Relaxed structures: Hf3TaCu4

In Hf3TaCu4, every Ta atom was replaced by Zr or Nb. Each began in the structure of Hf3TaCu4, and the atoms and the lattice relaxed within its symmetry.

Hf3TaCu4 (P4/mmm), unstable to distortion according to a learned potential, relaxed in r2SCAN (VASP):
{"group": "P4/mmm", "cell": {"a": 3.211, "c": 12.523}, "sites": [["Cu", "2h", 0.5, 0.5, 0.1278], ["Cu", "2h", 0.5, 0.5, 0.3846], ["Hf", "1a", 0, 0, 0], ["Hf", "2g", 0, 0, 0.258], ["Ta", "1b", 0, 0, 0.5]]}

Hf3ZrCu4 (P4/mmm), spin-polarized, unstable to distortion according to a learned potential, relaxed in r2SCAN (VASP) (doubtful):
{"group": "P4/mmm", "cell": {"a": 3.228, "c": 12.933}, "sites": [["Cu", "2h", 0.5, 0.5, 0.1267], ["Cu", "2h", 0.5, 0.5, 0.3649], ["Hf", "1a", 0, 0, 0], ["Hf", "2g", 0, 0, 0.2479], ["Zr", "1b", 0, 0, 0.5]]}

Hf3NbCu4 (P4/mmm), spin-polarized, unstable to distortion according to a learned potential, relaxed in r2SCAN (VASP) (doubtful):
{"group": "P4/mmm", "cell": {"a": 3.215, "c": 12.527}, "sites": [["Cu", "2h", 0.5, 0.5, 0.1298], ["Cu", "2h", 0.5, 0.5, 0.3802], ["Hf", "1a", 0, 0, 0], ["Hf", "2g", 0, 0, 0.2569], ["Nb", "1b", 0, 0, 0.5]]}
